Magnetic moments of LaMnO3 (Pnma)

The starting structure is Materials Project mp-1180700.

VASP relaxed the atoms and the lattice in PBE+U, with PBE PAW potentials (O, Mn_pv, La), a 520 eV cutoff, Gaussian smearing of 0.05 eV, U = 3.9 eV on Mn d and 4×3×4 k-points along the computed cell's own vectors. r2SCAN was run once at that geometry, with no U, from the same starting spins. The spins are collinear and spin–orbit coupling is left out, so no moment has an orbital part. An atom's moment is the part within a sphere round it, so the atoms' moments needn't add up to the cell's. In a test, such moments on V to Ni lay typically 0.2 to 0.4 μB from measured ordered moments. In a test, a search of spin orders like the one below ended with antiparallel spins for three in four known antiferromagnets, and with parallel ones for seven in eight ferromagnets.

Computing times, on virtual CPUs of a shared Intel Xeon server
Method | k-points | Work | Runs | Total CPU time
PBE+U (VASP) | 4×3×4 | 1 cell of 20 atoms, relaxed | 5 | 3.1 h
r2SCAN (VASP) | 4×3×4 | 1 cell of 20 atoms, fixed geometry | 1 | 68 min
A total includes any relaxation, mostly from another method's geometry, and further runs for band edges, spin states, other properties or references, whose cells and meshes can differ.

In a metal, r2SCAN tends to overstate moments. The PBE+U formation energy is against the pure elements, each relaxed by the same method but with no U on Mn. It includes the fitted corrections of Wang et al. (2021) that the Materials Project uses: −0.687 eV for each O and −1.668 eV for each Mn. In a test on known compounds, such values lay typically 0.05 eV per atom from measured enthalpies, and over 0.18 in one case of ten. It doesn't show whether the crystal is stable against other compounds.

The crystal is orthorhombic, Pnma (No. 62), with a = 5.891 Å, b = 7.764 Å, c = 5.574 Å. These and the sites are of the conventional cell, and the computed one has 20 atoms.

Element | Site | Position | Spin moment in PBE+U (μB) | Spin moment in r2SCAN (μB)
O | 4c | 0.4787, 1/4, 0.4133 | −0.03 | 0.02
O | 8d | 0.1873, 0.5439, 0.2813 | 0.00 | 0.04
Mn | 4a | 0, 0, 0 | 3.89 | 3.76
La | 4c | 0.0601, 1/4, 0.5115 | 0.02 | 0.01

Property | Method and value
Net spin moment of the 20-atom cell | PBE+U gives 16.00 μB, r2SCAN gives 16.00 μB
Formation energy | PBE+U gives −3.015 eV/atom
Volume | PBE+U gives 12.75 Å³ per atom

In PBE+U the state given has parallel spins, and no gap or one of under 0.1 eV. Its spins started with sizes of 5 μB on Mn. The crystal was first relaxed from a start with parallel spins, and two other patterns of signs were then tried at that geometry. The first state is the one given. The nearest other had antiparallel spins that cancel, and lay 12 meV per atom of Mn above it. An order that wasn't tried may lie lower. The relaxation kept the symmetry of the atoms and their starting spins. Any distortions of under 0.02 Å were then averaged out.

The measured lattice constant c is 5.5367 Å at 298 K (Rodríguez-Carvajal et al., 1998; the middle of 7 reports), while PBE+U gives 5.574 Å. The measured lattice constant a is 5.7473 Å at 298 K (Rodríguez-Carvajal et al., 1998; the middle of 7 reports), while PBE+U gives 5.891 Å. The measured lattice constant b is 7.6929 Å at 298 K (Rodríguez-Carvajal et al., 1998; the middle of 7 reports), while PBE+U gives 7.764 Å. The measured ordered moment of Mn is 3.87 μB (quoted by Mihalik et al., 2013; it includes the orbital moment), while PBE+U gives 3.89 μB. The measured magnetic order is antiferromagnetic (quoted by Kovaleva et al., 2024; the middle of 5 reports). The measured formation enthalpy is −2.954 eV/atom at 298 K (quoted by Kotomin et al., 2008; it is an enthalpy at finite temperature), while PBE+U gives −3.015 eV/atom.